Relaxed structures: Si2CGe

One point defect at a time was put into Si2CGe: C vacancy (site 2 of 2); Si vacancy (site 3 of 4); Si vacancy (site 4 of 4). The perfect cell has 32 atoms. Its lattice was held, and the atoms relaxed.

A neutral C vacancy (site 2 of 2) in Si2CGe (Pmc21), 32-atom cell, relaxed in r2SCAN:
31
Lattice="6.9077 0 0 3.4538 -6.0902 0 -3.4538 0 -11.4278" pbc="T T T"
C 5.181 -3.057 -11.379
Ge -3.439 -0.004 -11.389
Ge -0.015 -0.004 -11.389
Si 1.727 -2.99 -9.557
Si 5.181 -2.966 -9.442
Si 0 -0.336 -9.041
Si 3.454 -0.336 -9.041
C 1.727 -1.277 -8.641
Ge 0.013 -4.147 -8.481
Ge 3.441 -4.147 -8.481
C -1.727 -1.238 -8.537
Si 1.727 -1.66 -6.708
Si 5.181 -1.174 -6.543
Si 3.439 -3.562 -6.166
Si 6.922 -3.562 -6.166
Ge 3.584 -5.963 -5.745
Ge 6.777 -5.963 -5.745
C 5.181 -2.874 -5.66
Si 1.727 -3.474 -4.043
Si 5.181 -3.058 -3.738
Si 3.492 -5.801 -3.365
Si 6.869 -5.801 -3.365
C 5.181 -4.821 -2.856
Ge 3.295 -2.012 -2.91
Ge 7.066 -2.012 -2.91
C 8.635 -4.981 -2.801
Si 5.181 -4.777 -0.883
Si 8.635 -4.805 -0.827
Si 3.424 -2.264 -0.595
Si 6.937 -2.264 -0.595
C 5.181 -3.049 -0.046

A neutral C vacancy (site 2 of 2) in Si2CGe (Pmc21), 32-atom cell, relaxed in PBEsol:
31
Lattice="6.8173 0 0 3.4087 -6.128 0 -3.4087 0 -11.3955" pbc="T T T"
C 5.113 -3.062 -11.341
Ge -0.011 -0.002 -11.346
Ge 3.419 -0.002 -11.346
Si 1.704 -3.019 -9.549
Si 5.113 -2.997 -9.417
Si 0 -0.383 -8.988
Si 3.408 -0.383 -8.988
C 1.704 -1.325 -8.611
C -1.704 -1.285 -8.503
Ge 0.02 -4.22 -8.431
Ge 3.389 -4.22 -8.431
Si 1.704 -1.743 -6.686
Si 5.113 -1.205 -6.515
Si 3.378 -3.586 -6.118
Si 6.848 -3.586 -6.118
Ge 3.581 -6.009 -5.749
Ge 6.645 -6.009 -5.749
C 5.113 -2.9 -5.634
Si 1.704 -3.517 -4.106
Si 5.113 -3.038 -3.72
Si 3.452 -5.789 -3.355
Si 6.774 -5.789 -3.355
C 5.113 -4.798 -2.855
Ge 3.205 -1.976 -2.912
Ge 7.021 -1.976 -2.912
C 8.522 -4.979 -2.805
Si 5.113 -4.773 -0.9
Si 8.522 -4.788 -0.845
Si 3.378 -2.274 -0.596
Si 6.848 -2.274 -0.596
C 5.113 -3.054 -0.061
